Orthorhombic Co2Cu3Pd3 from first principles

This crystal was derived from CoPt3 (I4/mmm) by replacing Pt by Ni, then replacing Ni by Cu, then making a 1 + 1 superlattice of Cu and Pd (100) planes. The last r2SCAN run on this cell left a force of 0.07 eV/Å and a stress of 1.7 GPa, so it isn't at rest in the electronic state that this run found.

Our DFT code relaxed the cell in r2SCAN, with our DFT code's soft PAW datasets, plane waves to 500 eV, Gaussian smearing of 0.1 eV. A copy was also relaxed with the hybrid HSE06 (our DFT code) and PBEsol (our DFT code).

Computing times, on virtual CPUs of a shared AMD EPYC server
Method | k-points | One run
r2SCAN (our DFT code) | 10×10×5 | 3.6 min on 2 CPUs
r2SCAN (VASP) | 10×10×5 | not given
PBEsol (our DFT code) | 10×10×5 | 2.2 min on 1 CPU
v2-sregTM (VASP) | 10×10×5 | not given
r2SCAN (our DFT code, second run) | 10×10×5 | 91 s on 1 CPU
HISS (our DFT code) | 10×10×5 | 77 s on 16 CPUs
HSE06 (our DFT code) | 10×10×5 | 72 s on 16 CPUs
PBEsol+DMFT (w2dynamics) | 10×10×4 | not given
One run is the wall time to compute the 8-atom cell from scratch, at fixed geometry with those k-points, plus any analysis of its bands, orbitals and charges, which differs between methods. DMFT's k-points and times are for primitive cells, which can have fewer atoms, and one run covers its bands and all the iterations of its loop.

r2SCAN tends to overstate a metal's moments. HSE06 tends to make a metal's bands too wide and its moments too large, so a GGA is often nearer to measurement. The density of states is a broadened average over interpolated bands, and can be 20% or more from the value at the Fermi level itself. Bulk Co2Cu3Pd3 (1 + 1 superlattice) was computed with parallel spins. At its relaxed geometry under PBEsol, the lower of two antiparallel starts ends about 60 meV per magnetic atom higher, and no other order was tried. A review of the runs doubts the density of states and spin moment per atom from v2-sregTM (VASP), as the run may have ended in a false, metastable or unconverged electronic or spin state.

data_Co2Cu3Pd3
_symmetry_space_group_name_H-M 'Pmmm'
_symmetry_Int_Tables_number 47
_cell_length_a 3.504
_cell_length_b 3.83
_cell_length_c 7.727
_cell_angle_alpha 90
_cell_angle_beta 90
_cell_angle_gamma 90
loop_
_atom_site_label
_atom_site_fract_x
_atom_site_fract_y
_atom_site_fract_z
Co1 0 0 0
Co2 0.5 0.5 0.5
Pd1 0 0 0.5
Cu1 0.5 0.5 0
Pd2 0 0.5 0.2407
Cu2 0.5 0 0.2415

At 0 K, the machine-learned potential MACE-MPA-0 finds no imaginary vibration in a supercell of 32 atoms.

Property | Method and value
Formation energy (eV/atom) | r2SCAN gives 0.009, HSE06 gives −0.227, PBEsol gives 0.072
Spin moment per atom (μB) | r2SCAN gives 0.58, HSE06 gives 0.61, PBEsol gives 0.57
Volume per atom (Å³) | r2SCAN gives 12.96, HSE06 gives 13.48, PBEsol gives 12.49
Density of states within 0.4 eV of E_F (states/eV per atom) | r2SCAN gives 0.68, HSE06 gives 0.24, PBEsol gives 1.10

It has no band gap in r2SCAN, and the states at the Fermi level are mainly Co d and Pd d. It has none in HISS or HSE06 either. Dynamical mean-field theory (PBEsol+DMFT in w2dynamics; U = 7.3 eV and J = 0.88 eV on Co d; U = 5.1 eV and J = 0.7 eV on Pd d) describes the paramagnet at 600 K. Such results depend on U and J. The paramagnet is a bad metal, in which d electrons of Co scatter too strongly to form quasiparticles, so it has no mass enhancement. It has unscreened d moments of up to 1.9 μB.